Relaxed structures: MgAc2O4

In MgAc2O4, one O atom in 20 (next to 2 Mg) was replaced by N or P. All runs used one cell of 35 atoms, in which the atoms and the lattice relaxed.

MgAc2O4 (I4/mmm), relaxed in HISS:
{"group": "I4/mmm", "cell": {"a": 3.933, "c": 13.095}, "sites": [["Ac", "4e", 0, 0, 0.3638], ["Mg", "2a", 0, 0, 0], ["O", "4c", 0, 0.5, 0], ["O", "4e", 0, 0, 0.1737]]}

N substituting for O (next to 2 Mg) in MgAc2O4 (I4/mmm), 1 in 20, spin-polarized, relaxed in HSE06:
{"group": "C2/m", "cell": {"a": 12.398, "b": 13.144, "c": 8.785, "beta": 134.29}, "sites": [["Ac", "4g", 0, 0.3629, 0], ["Ac", "8j", 0.1007, 0.1366, 0.7998], ["Ac", "8j", 0.203, 0.3627, 0.6059], ["Mg", "2a", 0, 0, 0], ["Mg", "4i", 0.1054, 0.5, 0.8094], ["Mg", "4i", 0.2004, 0, 0.5976], ["N", "2d", 0, 0.5, 0.5], ["O", "2c", 0, 0, 0.5], ["O", "4g", 0, 0.1741, 0], ["O", "4i", 0.0997, 0.5, 0.3091], ["O", "4i", 0.1024, 0, 0.3002], ["O", "4i", 0.1954, 0, 0.0896], ["O", "4i", 0.1971, 0.5, 0.1028], ["O", "8j", 0.1062, 0.3248, 0.8123], ["O", "8j", 0.2006, 0.174, 0.5999]]}

N substituting for O (next to 2 Mg) in MgAc2O4 (I4/mmm), 1 in 20, spin-polarized, relaxed in PBEsol:
{"group": "C2/m", "cell": {"a": 12.348, "b": 13.075, "c": 8.755, "beta": 134.21}, "sites": [["Ac", "4h", 0, 0.1375, 0.5], ["Ac", "8j", 0.1003, 0.3633, 0.2994], ["Ac", "8j", 0.2023, 0.137, 0.1059], ["Mg", "2d", 0, 0.5, 0.5], ["Mg", "4i", 0.1053, 0, 0.3089], ["Mg", "4i", 0.2002, 0.5, 0.0974], ["N", "2a", 0, 0, 0], ["O", "2b", 0, 0.5, 0], ["O", "4h", 0, 0.3263, 0.5], ["O", "4i", 0.0996, 0, 0.8086], ["O", "4i", 0.103, 0.5, 0.8006], ["O", "4i", 0.195, 0.5, 0.5883], ["O", "4i", 0.1967, 0, 0.6028], ["O", "8j", 0.1063, 0.1748, 0.3127], ["O", "8j", 0.2003, 0.3264, 0.1003]]}

N substituting for O (next to 2 Mg) in MgAc2O4 (I4/mmm), 1 in 20, spin-polarized, relaxed in r2SCAN:
{"group": "C2/m", "cell": {"a": 12.428, "b": 13.2, "c": 8.809, "beta": 134.3}, "sites": [["Ac", "4g", 0, 0.3628, 0], ["Ac", "8j", 0.1004, 0.1367, 0.7997], ["Ac", "8j", 0.2026, 0.3627, 0.6054], ["Mg", "2a", 0, 0, 0], ["Mg", "4i", 0.1054, 0.5, 0.8092], ["Mg", "4i", 0.2004, 0, 0.5976], ["N", "2d", 0, 0.5, 0.5], ["O", "2c", 0, 0, 0.5], ["O", "4g", 0, 0.1735, 0], ["O", "4i", 0.0996, 0.5, 0.3086], ["O", "4i", 0.1027, 0, 0.3004], ["O", "4i", 0.1953, 0, 0.0893], ["O", "4i", 0.197, 0.5, 0.1028], ["O", "8j", 0.1059, 0.3253, 0.812], ["O", "8j", 0.2005, 0.1733, 0.5997]]}

N substituting for O (next to 2 Mg) in MgAc2O4 (I4/mmm), 1 in 20, spin-polarized, relaxed in HISS:
{"group": "C2/m", "cell": {"a": 12.375, "b": 13.148, "c": 8.766, "beta": 134.39}, "sites": [["Ac", "4h", 0, 0.1367, 0.5], ["Ac", "8j", 0.1004, 0.3636, 0.2997], ["Ac", "8j", 0.2028, 0.1373, 0.1051], ["Mg", "2d", 0, 0.5, 0.5], ["Mg", "4i", 0.1052, 0, 0.3091], ["Mg", "4i", 0.2005, 0.5, 0.0979], ["N", "2a", 0, 0, 0], ["O", "2b", 0, 0.5, 0], ["O", "4h", 0, 0.3262, 0.5], ["O", "4i", 0.0997, 0, 0.808], ["O", "4i", 0.1021, 0.5, 0.8001], ["O", "4i", 0.1959, 0.5, 0.5911], ["O", "4i", 0.1977, 0, 0.6028], ["O", "8j", 0.1054, 0.1749, 0.3109], ["O", "8j", 0.2005, 0.3264, 0.0996]]}

P substituting for O (next to 2 Mg) in MgAc2O4 (I4/mmm), 1 in 20, spin-polarized, relaxed in HSE06:
{"group": "C2/m", "cell": {"a": 12.626, "b": 13.145, "c": 8.957, "beta": 133.51}, "sites": [["Ac", "4g", 0, 0.3638, 0], ["Ac", "8j", 0.1084, 0.1392, 0.8046], ["Ac", "8j", 0.2278, 0.3598, 0.6239], ["Mg", "2a", 0, 0, 0], ["Mg", "4i", 0.1178, 0.5, 0.8416], ["Mg", "4i", 0.1971, 0, 0.5919], ["O", "2c", 0, 0, 0.5], ["O", "4g", 0, 0.1721, 0], ["O", "4i", 0.0973, 0.5, 0.3047], ["O", "4i", 0.1045, 0, 0.3001], ["O", "4i", 0.1865, 0, 0.0692], ["O", "4i", 0.2014, 0.5, 0.1182], ["O", "8j", 0.1247, 0.3245, 0.8617], ["O", "8j", 0.1995, 0.1751, 0.5904], ["P", "2d", 0, 0.5, 0.5]]}

P substituting for O (next to 2 Mg) in MgAc2O4 (I4/mmm), 1 in 20, spin-polarized, relaxed in PBEsol:
{"group": "C2/m", "cell": {"a": 12.569, "b": 13.071, "c": 8.923, "beta": 133.45}, "sites": [["Ac", "4h", 0, 0.1365, 0.5], ["Ac", "8j", 0.1075, 0.3608, 0.3034], ["Ac", "8j", 0.2274, 0.1404, 0.1245], ["Mg", "2d", 0, 0.5, 0.5], ["Mg", "4i", 0.1174, 0, 0.341], ["Mg", "4i", 0.197, 0.5, 0.0914], ["O", "2b", 0, 0.5, 0], ["O", "4h", 0, 0.3279, 0.5], ["O", "4i", 0.0977, 0, 0.8054], ["O", "4i", 0.1037, 0.5, 0.7993], ["O", "4i", 0.1868, 0.5, 0.5697], ["O", "4i", 0.201, 0, 0.6184], ["O", "8j", 0.1247, 0.1752, 0.3611], ["O", "8j", 0.199, 0.3256, 0.0905], ["P", "2a", 0, 0, 0]]}

P substituting for O (next to 2 Mg) in MgAc2O4 (I4/mmm), 1 in 20, spin-polarized, relaxed in r2SCAN:
{"group": "C2/m", "cell": {"a": 12.64, "b": 13.205, "c": 8.972, "beta": 133.54}, "sites": [["Ac", "4h", 0, 0.1363, 0.5], ["Ac", "8j", 0.107, 0.3609, 0.3029], ["Ac", "8j", 0.2264, 0.1406, 0.1239], ["Mg", "2d", 0, 0.5, 0.5], ["Mg", "4i", 0.1179, 0, 0.3416], ["Mg", "4i", 0.1975, 0.5, 0.0922], ["O", "2b", 0, 0.5, 0], ["O", "4h", 0, 0.3282, 0.5], ["O", "4i", 0.0966, 0, 0.8024], ["O", "4i", 0.1054, 0.5, 0.8006], ["O", "4i", 0.1863, 0.5, 0.5687], ["O", "4i", 0.2016, 0, 0.6182], ["O", "8j", 0.1238, 0.175, 0.358], ["O", "8j", 0.199, 0.3258, 0.091], ["P", "2a", 0, 0, 0]]}

P substituting for O (next to 2 Mg) in MgAc2O4 (I4/mmm), 1 in 20, spin-polarized, relaxed in HISS:
{"group": "C2/m", "cell": {"a": 12.578, "b": 13.148, "c": 8.92, "beta": 133.5}, "sites": [["Ac", "4g", 0, 0.3643, 0], ["Ac", "8j", 0.1071, 0.1389, 0.8029], ["Ac", "8j", 0.2271, 0.3597, 0.6246], ["Mg", "2a", 0, 0, 0], ["Mg", "4i", 0.1181, 0.5, 0.8415], ["Mg", "4i", 0.1976, 0, 0.5923], ["O", "2c", 0, 0, 0.5], ["O", "4g", 0, 0.1723, 0], ["O", "4i", 0.0969, 0.5, 0.3038], ["O", "4i", 0.1042, 0, 0.2999], ["O", "4i", 0.1867, 0, 0.0703], ["O", "4i", 0.2018, 0.5, 0.1179], ["O", "8j", 0.1242, 0.3249, 0.8581], ["O", "8j", 0.1989, 0.1746, 0.5905], ["P", "2d", 0, 0.5, 0.5]]}
